Computed properties of MgAl2ZrO6 (R-3)

MgAl2ZrO6 was modelled from MgLa2ZrO6 (R-3) by replacing La by Sc, then replacing Sc by Al.

r2SCAN: meta-GGA DFT (VASP), gave the structure
G0W0@HSE06: many-body GW (VASP), at the r2SCAN geometry
PBEsol: plane-wave DFT (VASP), relaxed for itself

Computing times, on virtual CPUs of a shared Intel Xeon server
Method | k-points | One run
r2SCAN (VASP) | 6×6×6 | 4 min on 1 CPU
PBEsol (VASP) | 6×6×6 | 2 min on 1 CPU
mBJ (VASP) | 6×6×6 | 4.4 min on 1 CPU
mTASK (VASP) | 6×6×6 | 2.8 min on 1 CPU
DSH (VASP) | 4×4×4 | 8.7 min on 16 CPUs
HSE06 (VASP) | 3×3×3 | 5.1 min on 4 CPUs
G0W0@HSE06 (VASP) | 3×3×3 | 21 min on 16 CPUs
QSGW (VASP) | 2×2×2 | 30 min on 8 CPUs
G0W0+BSE (VASP) | 5×5×5 | 8.2 min on 16 CPUs
One run is the wall time to compute the 10-atom cell from scratch, at fixed geometry with those k-points, plus any analysis of its bands, orbitals and charges, which differs between methods. One run of DSH (VASP) leaves out the run for its permittivity. Semilocal runs correct the energies, forces and stresses of HSE06 (VASP) for a coarse k-mesh, and a single run's time leaves them out. The time of a method with +BSE in its name includes its semilocal bands and screening, but not the run whose gap it borrows.

The G0W0@HSE06 gap is rough, as its basis and k-mesh aren't fully converged.

The crystal is trigonal (R-3). Its primitive cell in JSON:
{"lattice_angstrom": [[2.5457, -1.4698, 4.8697], [0.0, 2.9395, 4.8697], [-2.5457, -1.4698, 4.8697]], "species": ["O", "O", "O", "O", "O", "O", "Mg", "Zr", "Al", "Al"], "fractional": [[0.7999, 0.08, 0.4115], [0.2001, 0.92, 0.5885], [0.4115, 0.7999, 0.08], [0.5885, 0.2001, 0.92], [0.08, 0.4115, 0.7999], [0.92, 0.5885, 0.2001], [0.0, 0.0, 0.0], [0.5, 0.5, 0.5], [0.1847, 0.1847, 0.1847], [0.8153, 0.8153, 0.8153]]}

At 0 K, PBEsol finds no imaginary vibration at the zone centre.

Property | r2SCAN | G0W0@HSE06 | PBEsol
Band gap (eV) | 5.38 | 7.94 | 4.81
Formation energy (eV/atom) | −3.272 | n/a | −3.060
Volume per atom (Å³) | 10.93 | n/a | 10.98
Mean static permittivity | n/a | n/a | 13.8

In r2SCAN the gap is indirect; the valence edge is mainly O p; the conduction edge is mainly Zr d. QSGW tends to overestimate gaps. The self-consistent QSGW in the program VASP gives a band gap of 8.68 eV. Excitons were added by the Bethe-Salpeter equation (G0W0+BSE, in VASP), on PBEsol bands moved rigidly to the gap of G0W0@HSE06. In tests, such excitons' binding energies lay up to 35% above those of published calculations. The ions are held still. In a polar crystal their screening weakens the real binding, at times severalfold if it is well under 1 eV. The equation's k-mesh and limited bands can put its refractive index 5% off, or 10% near the absorption edge. Too narrow a borrowed gap puts the excitons too low by as much, and an index too high. In G0W0+BSE, the lowest direct exciton's binding energy is 1.55 eV, the lowest bright exciton's energy is 6.55 eV and the mean refractive index at 589 nm is 1.83. The binding energy counts from the smallest direct gap, and that exciton is bright.